Relaxed structures: In2GaSb3

One point defect at a time was put into In2GaSb3: Ga vacancy; Sb interstitial. The perfect cell has 30 atoms. Its lattice was held, and the atoms relaxed.

A neutral Ga vacancy in In2GaSb3 (Cm), 30-atom cell, spin-polarized, relaxed in r2SCAN (VASP):
29
Lattice="6.8032 -6.8014 -3.2098 -6.8032 -6.8014 3.2098 -9.0709 0 -6.4195" pbc="T T T"
Sb -2.273 -6.801 -7.943
Ga 0.023 -6.801 -6.467
Ga -9.046 -6.801 -6.405
Ga -4.507 -6.801 -6.428
Sb -9.09 -8.984 -4.861
Sb -4.539 -8.978 -4.87
Sb -0.006 -8.97 -4.882
Sb -9.09 -4.619 -4.861
Sb -4.539 -4.625 -4.87
Sb -0.006 -4.632 -4.882
In 2.367 -9.052 -3.266
In 2.367 -4.551 -3.266
In -2.252 -9.135 -3.156
In -2.252 -4.468 -3.156
In -11.358 -8.967 -3.127
In -6.793 -8.969 -3.128
In -11.358 -4.636 -3.127
In -6.793 -4.633 -3.128
Sb -2.276 -11.701 -1.874
Sb -2.276 -1.902 -1.874
Sb -2.25 -6.801 -1.475
Sb 2.274 -6.801 -1.495
Sb -11.219 -6.801 -1.286
Sb -6.975 -6.801 -1.276
In -0.08 -11.34 -0.07
Ga -4.565 -6.801 -0.071
In -0.08 -2.263 -0.07
Sb -4.532 -8.967 1.523
Sb -4.532 -4.636 1.523

A neutral Ga vacancy in In2GaSb3 (Cm), 30-atom cell, spin-polarized, relaxed in PBEsol (VASP):
29
Lattice="6.7701 -6.7702 -3.1937 -6.7701 -6.7702 3.1937 -9.0267 0 -6.3873" pbc="T T T"
Sb -2.241 -6.77 -7.911
Ga -9.014 -6.77 -6.375
Ga -4.474 -6.77 -6.398
Ga 0.053 -6.77 -6.435
Sb -9.059 -8.954 -4.84
Sb -4.523 -8.936 -4.83
Sb -0.001 -8.931 -4.845
Sb -9.059 -4.587 -4.84
Sb -4.523 -4.605 -4.83
Sb -0.001 -4.61 -4.845
In 2.387 -9.006 -3.265
In 2.387 -4.535 -3.265
In -2.243 -9.115 -3.127
In -11.303 -8.917 -3.091
In -6.779 -8.923 -3.1
In -11.303 -4.624 -3.091
In -6.779 -4.618 -3.1
In -2.243 -4.426 -3.127
Sb -2.256 -11.728 -1.925
Sb -2.256 -1.813 -1.925
Sb -2.259 -6.77 -1.474
Sb 2.266 -6.77 -1.493
Sb -11.086 -6.77 -1.231
Sb -7.021 -6.77 -1.229
In -0.091 -11.293 -0.091
Ga -4.574 -6.77 -0.077
In -0.091 -2.247 -0.091
Sb -4.502 -8.93 1.512
Sb -4.502 -4.611 1.512

A neutral Sb interstitial in In2GaSb3 (Cm), 30-atom cell, relaxed in r2SCAN (VASP):
31
Lattice="6.8032 -6.8014 -3.2098 -6.8032 -6.8014 3.2098 -9.0709 0 -6.4195" pbc="T T T"
Sb -2.412 -6.801 -7.877
Ga -8.92 -6.801 -6.435
Ga -4.613 -6.801 -6.401
Ga -0.228 -6.801 -6.381
Sb -9.158 -9.02 -5.009
Sb -9.158 -4.583 -5.009
Sb -4.552 -9.026 -4.943
Sb -4.552 -4.576 -4.943
Sb -0.093 -8.954 -4.831
Sb -0.093 -4.649 -4.831
In -6.884 -9.244 -3.357
In -6.884 -4.358 -3.357
In 2.2 -9.075 -3.195
In -11.373 -9 -3.242
In -2.358 -9.015 -3.161
In -11.373 -4.603 -3.242
In -2.358 -4.588 -3.161
In 2.2 -4.528 -3.195
Sb -8.252 -6.801 -2.179
Sb -5.457 -6.801 -2.173
Sb -2.388 -11.422 -1.691
Sb -2.388 -2.181 -1.691
Sb -11.664 -6.801 -1.46
Sb 2.298 -6.801 -1.517
Sb -2.094 -6.801 -1.392
In -0.117 -11.431 -0.049
In -0.117 -2.172 -0.049
Ga -9.494 -6.801 0.102
Ga -4.305 -6.801 0.149
Sb -4.604 -8.979 1.564
Sb -4.604 -4.624 1.564

A neutral Sb interstitial in In2GaSb3 (Cm), 30-atom cell, relaxed in PBEsol (VASP):
31
Lattice="6.7701 -6.7702 -3.1937 -6.7701 -6.7702 3.1937 -9.0267 0 -6.3873" pbc="T T T"
Sb -2.401 -6.77 -7.832
Ga -8.866 -6.77 -6.387
Ga -4.593 -6.77 -6.353
Ga -0.222 -6.77 -6.348
Sb -9.11 -8.982 -4.972
Sb -9.11 -4.558 -4.972
Sb -4.536 -8.993 -4.906
Sb -4.536 -4.547 -4.906
Sb -0.098 -8.892 -4.778
Sb -0.098 -4.648 -4.778
In -6.853 -9.231 -3.313
In -6.853 -4.309 -3.313
In 2.201 -9.027 -3.179
In -11.322 -8.95 -3.227
In -11.322 -4.591 -3.227
In 2.201 -4.513 -3.179
In -2.361 -8.959 -3.122
In -2.361 -4.581 -3.122
Sb -8.238 -6.77 -2.266
Sb -5.393 -6.77 -2.261
Sb -2.366 -11.373 -1.691
Sb -2.366 -2.168 -1.691
Sb 2.293 -6.77 -1.507
Sb -11.59 -6.77 -1.449
Sb -2.1 -6.77 -1.35
In -0.114 -11.377 -0.044
In -0.114 -2.163 -0.044
Ga -9.394 -6.77 0.068
Ga -4.35 -6.77 0.123
Sb -4.587 -8.939 1.55
Sb -4.587 -4.601 1.55
